Relaxed structures: Ir2Pd

Biaxial strain was applied to Ir2Pd in the (001) plane. Positive strain is tensile. The atoms and the rest of the lattice relaxed, so that the only stress is the imposed one.

Ir2Pd (I4/mmm), relaxed in PBEsol (VASP):
{"group": "I4/mmm", "cell": {"a": 2.72, "c": 11.555}, "sites": [["Ir", "4e", 0, 0, 0.1718], ["Pd", "2b", 0, 0, 0.5]]}

Ir2Pd (I4/mmm), -1.6% biaxial strain in the (001) plane, relaxed in PBEsol (VASP):
{"group": "I4/mmm", "cell": {"a": 2.677, "c": 11.752}, "sites": [["Ir", "4e", 0, 0, 0.1718], ["Pd", "2b", 0, 0, 0.5]]}

Ir2Pd (I4/mmm), -0.8% biaxial strain in the (001) plane, relaxed in PBEsol (VASP):
{"group": "I4/mmm", "cell": {"a": 2.699, "c": 11.653}, "sites": [["Ir", "4e", 0, 0, 0.1718], ["Pd", "2b", 0, 0, 0.5]]}

Ir2Pd (I4/mmm), +0.8% biaxial strain in the (001) plane, relaxed in PBEsol (VASP):
{"group": "I4/mmm", "cell": {"a": 2.742, "c": 11.456}, "sites": [["Ir", "4e", 0, 0, 0.1718], ["Pd", "2b", 0, 0, 0.5]]}

Ir2Pd (I4/mmm), +1.6% biaxial strain in the (001) plane, relaxed in PBEsol (VASP):
{"group": "I4/mmm", "cell": {"a": 2.764, "c": 11.358}, "sites": [["Ir", "4e", 0, 0, 0.1718], ["Pd", "2b", 0, 0, 0.5]]}

Ir2Pd (I4/mmm), +1.6% biaxial strain in the (001) plane, other dimensions held, relaxed in PBEsol (VASP):
{"group": "I4/mmm", "cell": {"a": 2.764, "c": 11.555}, "sites": [["Ir", "4e", 0, 0, 0.1724], ["Pd", "2b", 0, 0, 0.5]]}
